Relaxed structures: GaAs

In GaAs, one Ga atom in 27 was replaced by Be or Fe. All runs used one cell of 54 atoms, in which the atoms and the lattice relaxed.

Be substituting for Ga in GaAs (F-43m), 1 in 27, relaxed in PBE (GPAW):
{"group": "F-43m", "cell": {"a": 17.233}, "sites": [["As", "4d", 0.25, 0.25, 0.75], ["As", "16e", 0.0775, 0.0775, 0.0775], ["As", "16e", 0.0834, 0.0834, 0.4166], ["As", "24g", 0.0828, 0.25, 0.25], ["As", "48h", 0.0833, 0.0833, 0.7506], ["Be", "4a", 0, 0, 0], ["Ga", "16e", 0.1665, 0.1665, 0.6665], ["Ga", "16e", 0.167, 0.167, 0.333], ["Ga", "24f", 0, 0, 0.333], ["Ga", "48h", 0.0017, 0.1646, 0.1646]]}

Fe substituting for Ga in GaAs (F-43m), 1 in 27, spin-polarized, relaxed in PBE (GPAW):
{"group": "F-43m", "cell": {"a": 17.283}, "sites": [["As", "4d", 0.25, 0.25, 0.75], ["As", "16e", 0.0808, 0.0808, 0.0808], ["As", "16e", 0.0833, 0.0833, 0.4167], ["As", "24g", 0.0834, 0.25, 0.25], ["As", "48h", 0.0833, 0.0833, 0.7502], ["Fe", "4a", 0, 0, 0], ["Ga", "16e", 0.1667, 0.1667, 0.6667], ["Ga", "16e", 0.1667, 0.1667, 0.3333], ["Ga", "24f", 0, 0, 0.3332], ["Ga", "48h", 0.0006, 0.1661, 0.1661]]}
